Relaxed structures: Ir3AgCu4Al8

Biaxial strain was applied to Ir3AgCu4Al8 in the (100) plane. Positive strain is tensile. Indices refer to the conventional cell of the ordered crystal (Cm). The atoms and the rest of the lattice relaxed, so that the only stress is the imposed one.

Ir3AgCu4Al8 (Cm), -1% biaxial strain in the (100) plane, relaxed in PBE:
{"group": "Cm", "cell": {"a": 17.391, "b": 4.175, "c": 7.206, "beta": 113.41}, "sites": [["Ag", "2a", 0.383, 0.5, 0.2264], ["Al", "2a", 0.044, 0, 0.3667], ["Al", "2a", 0.0556, 0.5, 0.8758], ["Al", "2a", 0.208, 0, 0.5156], ["Al", "2a", 0.2679, 0, 0.9339], ["Al", "2a", 0.3258, 0, 0.3421], ["Al", "2a", 0.3538, 0.5, 0.8546], ["Al", "2a", 0.4547, 0.5, 0.6409], ["Al", "2a", 0.4597, 0, 0.1072], ["Cu", "2a", 0.1499, 0, 0.1299], ["Cu", "2a", 0.1898, 0.5, 0.6999], ["Cu", "2a", 0.2171, 0.5, 0.0753], ["Cu", "2a", 0.2862, 0.5, 0.4716], ["Ir", "2a", 0.1084, 0, 0.7442], ["Ir", "2a", 0.1142, 0.5, 0.2933], ["Ir", "2a", 0.3819, 0, 0.7225]]}

Ir3AgCu4Al8 (Cm), -0.5% biaxial strain in the (100) plane, relaxed in PBE:
{"group": "Cm", "cell": {"a": 17.347, "b": 4.196, "c": 7.242, "beta": 113.71}, "sites": [["Ag", "2a", 0.3823, 0.5, 0.2244], ["Al", "2a", 0.0444, 0, 0.3677], ["Al", "2a", 0.055, 0.5, 0.8749], ["Al", "2a", 0.2087, 0, 0.5171], ["Al", "2a", 0.2685, 0, 0.9353], ["Al", "2a", 0.3268, 0, 0.3436], ["Al", "2a", 0.3539, 0.5, 0.8534], ["Al", "2a", 0.4543, 0.5, 0.6398], ["Al", "2a", 0.4598, 0, 0.1073], ["Cu", "2a", 0.1498, 0, 0.1311], ["Cu", "2a", 0.1888, 0.5, 0.6988], ["Cu", "2a", 0.2159, 0.5, 0.0735], ["Cu", "2a", 0.2866, 0.5, 0.4705], ["Ir", "2a", 0.1086, 0, 0.7456], ["Ir", "2a", 0.1146, 0.5, 0.2941], ["Ir", "2a", 0.382, 0, 0.723]]}

Ir3AgCu4Al8 (Cm), +0.5% biaxial strain in the (100) plane, relaxed in PBE:
{"group": "Cm", "cell": {"a": 17.278, "b": 4.238, "c": 7.315, "beta": 114.24}, "sites": [["Ag", "2a", 0.3814, 0.5, 0.2213], ["Al", "2a", 0.045, 0, 0.3692], ["Al", "2a", 0.0543, 0.5, 0.873], ["Al", "2a", 0.2098, 0, 0.5195], ["Al", "2a", 0.2694, 0, 0.9375], ["Al", "2a", 0.3282, 0, 0.3458], ["Al", "2a", 0.3539, 0.5, 0.8515], ["Al", "2a", 0.4537, 0.5, 0.6385], ["Al", "2a", 0.46, 0, 0.1072], ["Cu", "2a", 0.1493, 0, 0.1326], ["Cu", "2a", 0.1869, 0.5, 0.697], ["Cu", "2a", 0.214, 0.5, 0.071], ["Cu", "2a", 0.2874, 0.5, 0.469], ["Ir", "2a", 0.1091, 0, 0.7476], ["Ir", "2a", 0.1155, 0.5, 0.2956], ["Ir", "2a", 0.3821, 0, 0.7238]]}

Ir3AgCu4Al8 (Cm), +1% biaxial strain in the (100) plane, relaxed in PBE:
{"group": "Cm", "cell": {"a": 17.249, "b": 4.259, "c": 7.351, "beta": 114.48}, "sites": [["Ag", "2a", 0.381, 0.5, 0.22], ["Al", "2a", 0.0452, 0, 0.3699], ["Al", "2a", 0.054, 0.5, 0.8718], ["Al", "2a", 0.2103, 0, 0.5205], ["Al", "2a", 0.2698, 0, 0.9386], ["Al", "2a", 0.3287, 0, 0.3467], ["Al", "2a", 0.3539, 0.5, 0.8506], ["Al", "2a", 0.4535, 0.5, 0.638], ["Al", "2a", 0.4601, 0, 0.1069], ["Cu", "2a", 0.149, 0, 0.1331], ["Cu", "2a", 0.186, 0.5, 0.6962], ["Cu", "2a", 0.2133, 0.5, 0.0703], ["Cu", "2a", 0.2877, 0.5, 0.4684], ["Ir", "2a", 0.1094, 0, 0.7483], ["Ir", "2a", 0.116, 0.5, 0.2965], ["Ir", "2a", 0.3821, 0, 0.7242]]}

Ir3AgCu4Al8 (Cm), +1% biaxial strain in the (100) plane, other dimensions held, relaxed in PBE:
{"group": "Cm", "cell": {"a": 17.339, "b": 4.259, "c": 7.351, "beta": 114.19}, "sites": [["Ag", "2a", 0.3815, 0.5, 0.2211], ["Al", "2a", 0.0453, 0, 0.3695], ["Al", "2a", 0.0545, 0.5, 0.8721], ["Al", "2a", 0.2099, 0, 0.5195], ["Al", "2a", 0.2689, 0, 0.9376], ["Al", "2a", 0.3286, 0, 0.347], ["Al", "2a", 0.3535, 0.5, 0.851], ["Al", "2a", 0.4537, 0.5, 0.6395], ["Al", "2a", 0.4605, 0, 0.1063], ["Cu", "2a", 0.1494, 0, 0.1325], ["Cu", "2a", 0.1862, 0.5, 0.6962], ["Cu", "2a", 0.214, 0.5, 0.0714], ["Cu", "2a", 0.2875, 0.5, 0.4692], ["Ir", "2a", 0.1089, 0, 0.7473], ["Ir", "2a", 0.1158, 0.5, 0.2955], ["Ir", "2a", 0.3819, 0, 0.7244]]}
